Crystal record: Mg3Cr4O6F6 (I-43m)

The starting structure is that of Zn3Sb4O6F6 (I-43m), with Sb replaced by Cr, and Zn replaced by Mg.

VASP relaxed the atoms and the lattice in PBE+U, with PBE PAW potentials (O, F, Mg, Cr_pv), a 520 eV cutoff, Gaussian smearing of 0.05 eV, U = 3.7 eV on Cr d and 4×4×4 k-points along the computed cell's own vectors. r2SCAN was run once at that geometry, with no U, from the same starting spins. Its potential for Cr has the 3p shell in the core. The spins are collinear and spin–orbit coupling is left out, so no moment has an orbital part. An atom's moment is the part within a sphere round it, so the atoms' moments needn't add up to the cell's. In a test, such moments on V to Ni lay typically 0.2 to 0.4 μB from measured ordered moments. In a test, a search of spin orders like the one below ended with antiparallel spins for three in four known antiferromagnets, and with parallel ones for seven in eight ferromagnets.

Computing times, on virtual CPUs of a shared Intel Xeon server
Method | k-points | Work | Runs | Total CPU time
PBE+U (VASP) | 4×4×4 | 1 cell of 19 atoms, relaxed | 4 | 65 min
r2SCAN (VASP) | 4×4×4 | 1 cell of 19 atoms, fixed geometry | 1 | 35 min
A total includes any relaxation, mostly from another method's geometry, and further runs for band edges, spin states, other properties or references, whose cells and meshes can differ.

A machine-learned potential finds that the relaxed structure, once disturbed, distorts and gains about 267 meV per atom or more. The PBE+U formation energy is against the pure elements, each relaxed by the same method but with no U on Cr. It includes the fitted corrections of Wang et al. (2021) that the Materials Project uses: −0.687 eV for each O, −0.462 eV for each F and −1.999 eV for each Cr. In a test on known compounds, such values lay typically 0.05 eV per atom from measured enthalpies, and over 0.18 in one case of ten. It doesn't show whether the crystal is stable against other compounds.

The crystal is cubic (I-43m). Its 19-atom cell in extended XYZ format, in Å:
19
Lattice="-4.0491 4.0491 4.0491 4.0491 -4.0491 4.0491 4.0491 4.0491 -4.0491" pbc="T T T"
O 6.061 0 0
O 0 2.037 0
O 2.037 0 0
O 0 6.061 0
O 0 0 2.037
O 0 0 6.061
F 4.049 0 2.025
F 0 4.049 2.025
F 2.025 4.049 0
F 2.025 0 4.049
F 0 2.025 4.049
F 4.049 2.025 0
Mg 4.049 0 0
Mg 0 4.049 0
Mg 0 0 4.049
Cr -1.135 1.135 1.135
Cr 1.135 1.135 -1.135
Cr 1.135 -1.135 1.135
Cr 2.914 2.914 2.914

Spin moments in μB, in the same order of atoms:
PBE+U: −0.10 −0.10 −0.10 −0.10 −0.10 −0.10 0.00 0.00 0.00 0.00 0.00 0.00 0.00 0.00 0.00 3.03 3.03 3.03 3.03
r2SCAN: −0.06 −0.06 −0.06 −0.06 −0.06 −0.06 0.00 0.00 0.00 0.00 0.00 0.00 0.00 0.00 0.00 2.94 2.94 2.94 2.94

Net spin moment of the 19-atom cell: PBE+U gives 12.00 μB, r2SCAN gives 12.00 μB
Formation energy: PBE+U gives −2.610 eV/atom
Volume: PBE+U gives 13.98 Å³ per atom

In PBE+U the state given has parallel spins, and a gap at the computed k-points. Its spins started with sizes of 4 μB on Cr. The crystal was first relaxed from a start with parallel spins, and two other patterns of signs were then tried at that geometry. The first state is the one given. The nearest other had antiparallel spins that don't cancel, with a net moment of 6.00 μB for this cell, and lay 45 meV per atom of Cr above it. An order that wasn't tried may lie lower. The relaxation kept the symmetry of the atoms and their starting spins. Any distortions of under 0.02 Å were then averaged out.